Relaxed structures: Li2FeNiO4

Films of Li2FeNiO4 with (100) faces were cut to different thicknesses. Each has the bulk's composition, and bare surfaces. The in-plane lattice was held at the bulk's, and all atoms relaxed.

The (100) surface of Li2FeNiO4 (I-4m2), 3.9 Å film, spin-polarized, relaxed in LDA:
16
Lattice="8.0231 0 0 0 3.9231 0 0 0 14.9613" pbc="T T F"
O 0.255 0 6.306
Li 5.972 0 6.343
Li 7.945 1.962 6.35
O 5.879 1.962 6.375
O 3.821 0 6.549
O 2.184 1.962 6.596
Ni 4.061 1.962 6.637
Fe 1.977 0 6.669
Ni 0.049 0 8.324
Fe 5.988 1.962 8.292
O 6.196 0 8.365
O 7.832 1.962 8.413
O 1.867 0 8.587
Li 3.933 0 8.611
Li 1.96 1.962 8.619
O 4.267 1.962 8.655

The (100) surface of Li2FeNiO4 (I-4m2), 5.9 Å film, spin-polarized, relaxed in LDA:
24
Lattice="8.0231 0 0 0 3.9231 0 0 0 16.9226" pbc="T T F"
O 3.822 0 6.367
O 2.161 1.962 6.358
O 0.182 0 6.528
Fe 1.989 0 6.471
Li 6.057 0 6.491
Ni 4.036 1.962 6.484
Li 7.939 1.962 6.495
O 5.887 1.962 6.607
Ni 0.038 0 8.461
O 1.918 0 8.461
Li 3.97 0 8.461
O 6.177 0 8.461
Li 2.047 1.962 8.461
O 4.126 1.962 8.461
Fe 5.995 1.962 8.461
O 7.863 1.962 8.461
O 5.887 1.962 10.316
O 0.182 0 10.395
Li 6.057 0 10.432
Ni 4.036 1.962 10.438
Li 7.939 1.962 10.427
Fe 1.989 0 10.452
O 3.822 0 10.556
O 2.161 1.962 10.565
